Ca4Au3Sb (I4/mmm)

The starting structure is a calculated one from the Alexandria database (agm006078000).

How was it computed?
We optimised the atoms and lattice with plane-wave PBEsol, keeping the symmetry. For comparison we relaxed it with the hybrid HSE06, the machine-learned potential PET-MAD-S 1.6 and r2SCAN.

Computing times, on virtual CPUs of a shared AMD EPYC server
Method | k-points | One run
PBEsol | 8×8×8 | 56 s on 1 CPU
r2SCAN | 8×8×8 | 60 s on 1 CPU
HSE06 | 7×7×7 | 2.1 min on 12 CPUs
HSE12s | 7×7×7 | 1.9 min on 12 CPUs
PET-MAD-S 1.6 | n/a | under 1 s on 1 CPU
One run is the wall time to compute the 8-atom cell from scratch, at fixed geometry with those k-points, plus any analysis of its bands, orbitals and charges, which differs between methods.

HSE06 tends to make a metal's bands too wide and its moments too large, so a GGA is often nearer to measurement. The density of states is a broadened average over interpolated bands, and can be 20% or more from the value at the Fermi level itself.

Where are the atoms?
{"space_group": "I4/mmm (No. 139)", "abc_angstrom": [5.166, 5.166, 14.34], "angles": [90, 90, 90], "sites": [["Ca", "8g", 0, 0.5, 0.1286], ["Sb", "2b", 0, 0, 0.5], ["Au", "2a", 0, 0, 0], ["Au", "4e", 0, 0, 0.2473]]}

What is known of its stability?
At 0 K, PBEsol finds no imaginary vibration at the zone centre.

What does the calculation predict?
Property | Method and value
Formation energy (eV/atom) | PBEsol gives −0.815, HSE06 gives −0.814, PET-MAD-S 1.6 gives −0.905, r2SCAN gives −0.905
Volume per atom (Å³) | PBEsol gives 23.92, HSE06 gives 25.31, PET-MAD-S 1.6 gives 24.89, r2SCAN gives 24.78
Bulk modulus (GPa) | PBEsol gives 54, HSE06 gives 48, PET-MAD-S 1.6 gives 48, r2SCAN gives 52
Density of states at E_F (states/eV per atom) | PBEsol gives 0.45, HSE06 gives 0.41, r2SCAN gives 0.43
Shear modulus (GPa) | PBEsol gives 28, HSE06 gives 24, PET-MAD-S 1.6 gives 26, r2SCAN gives 26
Debye temperature from elasticity (K) | PBEsol gives 220, HSE06 gives 209, PET-MAD-S 1.6 gives 215, r2SCAN gives 215
Highest phonon at Γ (cm⁻¹) | PBEsol gives 233, PET-MAD-S 1.6 gives 218, r2SCAN gives 234

It has no band gap in PBEsol. It has none in HSE06 or HSE12s either.